Relaxed structures: ZrRu3C

Hydrostatic pressure was applied to ZrRu3C. The atoms and the lattice relaxed at each pressure.

ZrRu3C (Pm-3m), relaxed in PBEsol (Quantum ESPRESSO):
{"group": "Pm-3m", "cell": {"a": 4.047}, "sites": [["C", "1b", 0.5, 0.5, 0.5], ["Ru", "3c", 0, 0.5, 0.5], ["Zr", "1a", 0, 0, 0]]}

ZrRu3C (Pm-3m), at 2 GPa, relaxed in PBEsol (Quantum ESPRESSO):
{"group": "Pm-3m", "cell": {"a": 4.037}, "sites": [["C", "1b", 0.5, 0.5, 0.5], ["Ru", "3c", 0, 0.5, 0.5], ["Zr", "1a", 0, 0, 0]]}

ZrRu3C (Pm-3m), at 4 GPa, relaxed in PBEsol (Quantum ESPRESSO):
{"group": "Pm-3m", "cell": {"a": 4.028}, "sites": [["C", "1b", 0.5, 0.5, 0.5], ["Ru", "3c", 0, 0.5, 0.5], ["Zr", "1a", 0, 0, 0]]}

ZrRu3C (Pm-3m), at 6 GPa, relaxed in PBEsol (Quantum ESPRESSO):
{"group": "Pm-3m", "cell": {"a": 4.02}, "sites": [["C", "1b", 0.5, 0.5, 0.5], ["Ru", "3c", 0, 0.5, 0.5], ["Zr", "1a", 0, 0, 0]]}
